Tetragonal RhCo3Ni4Al8 from first principles

The starting structure is that of CoNiAl2 (P4/mmm), with 1/4 of the Co replaced by Rh in one ordered arrangement.

Method
LDA: plane-wave DFT, gave the structure
PET-OMat-S: machine-learned potential, relaxed for itself
r2SCAN: meta-GGA DFT, relaxed for itself

Computing times, on virtual CPUs of a shared Intel Xeon (Granite Rapids) server
Method | k-points | One run
LDA | 11×11×2 | 2 min on 1 CPU
r2SCAN | 11×11×2 | 2.2 min on 1 CPU
PET-OMat-S | n/a | under 1 s on 1 CPU
One run is the wall time to compute the 16-atom cell from scratch, at fixed geometry with those k-points, plus any analysis of its bands, orbitals and charges, which differs between methods.

The density of states is a broadened average over interpolated bands, and can be 20% or more from the value at the Fermi level itself. The properties listed below are for a state with no moment on Co or Ni. The k-mesh alone can make changes of about 3% in the density of states, so its trend here is hardly resolved.

Properties
Formation energy (eV/atom): LDA gives −0.728, PET-OMat-S gives −0.673
Volume per atom (Å³): LDA gives 11.40, PET-OMat-S gives 12.09, r2SCAN gives 11.77
Bulk modulus (GPa): PET-OMat-S gives 165
Density of states within 0.4 eV of E_F (states/eV per atom): LDA gives 0.50, r2SCAN gives 0.50
Highest phonon at Γ (cm⁻¹): LDA gives 405, PET-OMat-S gives 373

It has no band gap in LDA, and the states at the Fermi level are mainly Co d and Ni d.

Stability
At 0 K, LDA finds no imaginary vibration at the zone centre.

Structure
The crystal is tetragonal (P4/mmm). Its primitive cell in extended XYZ format, in Å:
16
Lattice="2.0018 0 2.0018 2.0018 0 -2.0018 0 22.7687 0" pbc="T T T"
Al 0 21.39 0
Al 0 18.556 0
Al 0 4.213 0
Al 0 1.379 0
Al 0 9.824 0
Al 0 6.979 0
Al 0 15.789 0
Al 0 12.944 0
Co 2.002 17.182 0
Co 2.002 0 0
Co 2.002 5.587 0
Ni 2.002 19.976 0
Ni 2.002 2.793 0
Ni 2.002 8.401 0
Ni 2.002 14.367 0
Rh 2.002 11.384 0